Relaxed structures: VCoSi

In VCoSi, one Co atom in 16 was replaced by Fe or Ni. All runs used one cell of 48 atoms, in which the atoms and the lattice relaxed.

Fe substituting for Co in VCoSi (F-43m), 1 in 16, relaxed in PBE:
{"group": "I-43m", "cell": {"a": 10.842}, "sites": [["Co", "6b", 0, 0, 0.5], ["Co", "24g", 0.0008, 0.2505, 0.7495], ["Fe", "2a", 0, 0, 0], ["Si", "8c", 0.1247, 0.1247, 0.8753], ["Si", "24g", 0.1246, 0.1246, 0.3745], ["V", "8c", 0.1244, 0.1244, 0.1244], ["V", "24g", 0.1247, 0.3746, 0.3746]]}
